Relaxed structures: Sn2InSbSe5

In Sn2InSbSe5, one Sn atom in 8 (2-fold site) was replaced by Al, Tl or Bi. All runs used one cell of 36 atoms, in which the atoms and the lattice relaxed.

Sn2InSbSe5 (P21), relaxed in r2SCAN+rVV10:
{"group": "P2_1", "cell": {"a": 4.065, "b": 13.284, "c": 9.339, "beta": 101.96}, "sites": [["In", "2a", 0.05, 0.9996, 0.0976], ["Sb", "2a", 0.3065, 0.5937, 0.594], ["Se", "2a", 0.0186, 0.3348, 0.0445], ["Se", "2a", 0.1605, 0.5916, 0.2965], ["Se", "2a", 0.1885, 0.9451, 0.3773], ["Se", "2a", 0.2063, 0.2495, 0.4144], ["Se", "2a", 0.4643, 0.6181, 0.9331], ["Sn", "2a", 0.353, 0.2381, 0.7232], ["Sn", "2a", 0.3918, 0.8815, 0.7511]]}

Sn2InSbSe5 (P21), relaxed in rVV10:
{"group": "P2_1", "cell": {"a": 4.165, "b": 13.217, "c": 9.524, "beta": 101.91}, "sites": [["In", "2a", 0.0528, 0.0029, 0.0993], ["Sb", "2a", 0.3009, 0.5923, 0.5874], ["Se", "2a", 0.0226, 0.335, 0.0449], ["Se", "2a", 0.1574, 0.5877, 0.2904], ["Se", "2a", 0.1889, 0.9368, 0.3744], ["Se", "2a", 0.2114, 0.248, 0.4223], ["Se", "2a", 0.4594, 0.6246, 0.9268], ["Sn", "2a", 0.3584, 0.2412, 0.7334], ["Sn", "2a", 0.3874, 0.8838, 0.7502]]}

Al substituting for Sn (2-fold site) in Sn2InSbSe5 (P21), 1 in 8, relaxed in r2SCAN+rVV10:
36
Lattice="-8.2043 0.1793 0.0188 2.2585 -9.257 0.0008 4.067 -0.0981 13.1691" pbc="T T T"
In -6.119 -8.281 0.028
In -1.896 -8.186 0.155
Se 0.153 -2.759 1.24
Se -4.006 -2.668 1.178
Sb -3.951 -5.378 1.324
Sb 0.129 -5.449 1.254
Se -4.031 -8.512 1.567
Se 0.125 -8.6 1.693
Sn -1.913 -2.448 3.074
Se -1.983 -5.323 3.239
Sn -6.029 -2.417 3.186
Se 2.268 -5.424 3.333
Se 2.25 -8.868 4.453
Se -1.91 -8.778 4.502
Sn 0.352 -6.935 5.026
Sn -3.84 -6.861 5.099
Se 0.122 -3.524 5.793
Se -3.931 -3.428 5.992
In -0.114 -1.037 6.562
In -4.105 -0.87 6.642
Se 2.077 -6.534 7.651
Sb 2.122 -3.943 7.7
Se -2.035 -6.437 7.893
Sb -2.004 -3.797 8.048
Se 1.958 -0.467 8.069
Se -2.09 -0.515 8.217
Sn 0.111 -7.155 9.531
Se -3.915 -3.75 9.896
Sn 4.296 -6.637 10.107
Se 0.494 -3.56 10.213
Al 1.631 -1.416 10.334
Se -4.397 -0.536 11.072
Se -0.315 -0.205 11.058
Sn -1.683 -2.66 11.771
Se -2.026 -5.854 12.306
Se 2.222 -5.767 12.512

Al substituting for Sn (2-fold site) in Sn2InSbSe5 (P21), 1 in 8, relaxed in rVV10:
36
Lattice="-8.3605 0.1827 0.0133 2.3022 -9.4018 0.0213 4.153 -0.127 13.2894" pbc="T T T"
In -6.229 -8.439 0.072
In -1.935 -8.33 0.192
Se 0.186 -2.77 1.206
Se -4.074 -2.685 1.172
Sb 0.136 -5.511 1.268
Sb -4.022 -5.451 1.35
Se -4.103 -8.645 1.661
Se 0.126 -8.724 1.777
Sn -1.936 -2.401 3.089
Sn -6.13 -2.376 3.214
Se -1.984 -5.361 3.313
Se 2.301 -5.477 3.384
Se 2.269 -9.031 4.482
Se -1.966 -8.932 4.518
Sn 0.292 -7.057 5.07
Sn -3.956 -6.951 5.148
Se 0.155 -3.582 5.845
Se -3.968 -3.491 5.996
In -0.096 -1.032 6.645
In -4.153 -0.882 6.697
Se 2.157 -6.671 7.778
Sb 2.18 -4.013 7.785
Se -2.044 -6.578 7.915
Sb -2.016 -3.879 8.086
Se 2.021 -0.497 8.186
Se -2.124 -0.574 8.341
Sn 0.111 -7.278 9.684
Se -3.98 -3.856 9.995
Sn 4.355 -6.822 10.138
Se 0.494 -3.683 10.292
Al 1.653 -1.512 10.462
Se -0.323 -0.245 11.144
Se -4.47 -0.63 11.179
Sn -1.811 -2.748 11.899
Se -2.006 -5.988 12.428
Se 2.267 -5.901 12.594

Tl substituting for Sn (2-fold site) in Sn2InSbSe5 (P21), 1 in 8, relaxed in r2SCAN+rVV10:
36
Lattice="-8.1605 0.0147 0.001 2.0569 -9.1819 -0.1569 4.0778 0.2215 13.2062" pbc="T T T"
In -2.055 -8.158 -0.055
In -6.09 -8.096 -0.094
Sb -4.062 -5.287 1.174
Sb 0.035 -5.303 1.177
Se -4.077 -2.61 1.223
Se 0.032 -2.624 1.214
Se 0.021 -8.468 1.441
Se -4.089 -8.445 1.5
Se -2.037 -5.294 3.231
Se 2.02 -5.298 3.241
Sn -6.119 -2.472 3.174
Sn -2.031 -2.481 3.206
Se -1.983 -8.699 4.353
Se 2.048 -8.707 4.371
Sn -4.002 -6.833 4.945
Sn 0.074 -6.803 4.972
Se -4.055 -3.375 5.742
Se -0.026 -3.378 5.764
In -4.121 -0.925 6.628
In 0.036 -0.923 6.654
Se -2.048 -6.468 7.547
Se 2.028 -6.454 7.583
Sb -2.046 -3.827 7.733
Sb 2.034 -3.783 7.913
Se 2.049 -0.594 8.244
Se -2.049 -0.541 8.228
Sn 4.086 -6.829 9.492
Sn 0.017 -6.81 9.576
Se -4.082 -3.929 9.773
Se -0.003 -3.879 9.755
Se -2.028 -8.976 10.81
Se 2.05 -8.981 10.821
Sn -2.047 -1.628 10.938
Tl 2.038 -2.102 11.709
Se 2.006 -5.365 12.445
Se -2.033 -5.298 12.435

Tl substituting for Sn (2-fold site) in Sn2InSbSe5 (P21), 1 in 8, relaxed in rVV10:
36
Lattice="-8.3338 0.0217 0.0043 2.1083 -9.3497 -0.1606 4.1588 0.2254 13.2518" pbc="T T T"
In -2.093 -8.273 -0.021
In -6.219 -8.213 -0.046
Se 0.057 -2.589 1.141
Sb -4.134 -5.301 1.164
Sb 0.041 -5.317 1.166
Se -4.175 -2.569 1.151
Se 0.022 -8.576 1.523
Se -4.167 -8.543 1.581
Sn -2.062 -2.362 3.148
Se 2.063 -5.304 3.241
Sn -6.233 -2.392 3.212
Se -2.083 -5.268 3.256
Se -2.021 -8.869 4.342
Se 2.102 -8.884 4.355
Sn -4.064 -6.927 4.924
Sn 0.096 -6.914 4.955
Se -4.212 -3.406 5.739
Se -0.001 -3.419 5.752
In -4.213 -0.924 6.681
In 0.026 -0.931 6.699
Se -2.093 -6.631 7.503
Se 2.079 -6.602 7.529
Sb -2.086 -3.95 7.828
Sb 2.073 -3.903 7.906
Se -2.097 -0.605 8.32
Se 2.083 -0.63 8.339
Sn 4.191 -7.115 9.493
Sn 0.034 -7.141 9.596
Se -4.14 -4.059 9.842
Se -0.068 -4.021 9.837
Se -4.148 0.182 11.043
Se -0.033 0.16 11.047
Sn -2.088 -1.809 11.145
Tl 2.084 -2.165 11.704
Se 2.045 -5.458 12.41
Se -2.093 -5.377 12.431

Bi substituting for Sn (2-fold site) in Sn2InSbSe5 (P21), 1 in 8, relaxed in r2SCAN+rVV10:
36
Lattice="-8.2631 0.0211 0.0027 2.0899 -9.3842 0.14 4.1256 -0.2256 12.8106" pbc="T T T"
In -6.173 -8.142 0.233
In -2.062 -8.123 0.218
Sb -4.122 -5.25 1.133
Sb 0.025 -5.288 1.091
Se 0.029 -2.668 1.096
Se -4.134 -2.64 1.124
Se 0.008 -8.572 1.749
Se -4.113 -8.542 1.777
Se 2.092 -5.46 3.067
Se -2.066 -5.424 3.064
Sn -6.181 -2.739 3.601
Sn -2.056 -2.739 3.619
Se -2.048 -9.294 4.409
Se 2.084 -9.301 4.407
Sn -4.107 -7.397 4.495
Sn 0.032 -7.417 4.466
Se -4.14 -3.505 5.506
Se 0.024 -3.522 5.502
In -4.122 -1.062 6.566
In 0.01 -1.08 6.56
Se -2.078 -6.808 7.577
Se 2.051 -6.772 7.574
Sb -2.062 -4.175 7.761
Sb 2.058 -4.126 7.805
Se -2.052 -0.829 8.094
Se 2.074 -0.82 8.088
Sn -0.002 -7.121 9.493
Sn 4.119 -7.093 9.539
Se -4.116 -4.167 9.585
Se -0.005 -4.19 9.593
Se -4.091 -0.602 10.919
Se -0.028 -0.605 10.922
Sn -2.053 -2.501 11.673
Bi 2.083 -2.331 11.807
Se -2.075 -6.022 11.896
Se 2.085 -5.991 11.891

Bi substituting for Sn (2-fold site) in Sn2InSbSe5 (P21), 1 in 8, relaxed in rVV10:
36
Lattice="-8.4288 0.033 0.0058 2.1448 -9.5315 0.1585 4.2038 -0.2597 12.9062" pbc="T T T"
In -6.29 -8.326 0.248
In -2.088 -8.32 0.231
Se 0.025 -2.722 1.144
Sb -4.186 -5.392 1.152
Sb 0.029 -5.423 1.155
Se -4.185 -2.7 1.154
Se -4.184 -8.684 1.828
Se 0.02 -8.702 1.809
Se -2.087 -5.497 3.147
Se 2.129 -5.544 3.144
Sn -2.086 -2.693 3.532
Sn -6.297 -2.721 3.603
Se -2.072 -9.392 4.458
Se 2.128 -9.404 4.463
Sn -4.166 -7.448 4.668
Sn 0.052 -7.45 4.677
Se -4.224 -3.553 5.566
Se 0.031 -3.568 5.561
In -4.199 -1.057 6.626
In 0.007 -1.077 6.628
Se -2.128 -6.899 7.561
Se 2.082 -6.873 7.562
Sb -2.111 -4.2 7.798
Sb 2.104 -4.163 7.827
Se -2.095 -0.849 8.208
Se 2.121 -0.833 8.189
Sn 4.2 -7.256 9.564
Sn -0.005 -7.236 9.569
Se -4.199 -4.252 9.684
Se -0.005 -4.27 9.688
Se -4.197 -0.692 10.959
Se -0.004 -0.7 10.953
Sn -2.102 -2.602 11.731
Bi 2.115 -2.492 11.854
Se -2.103 -6.178 11.985
Se 2.112 -6.158 11.973
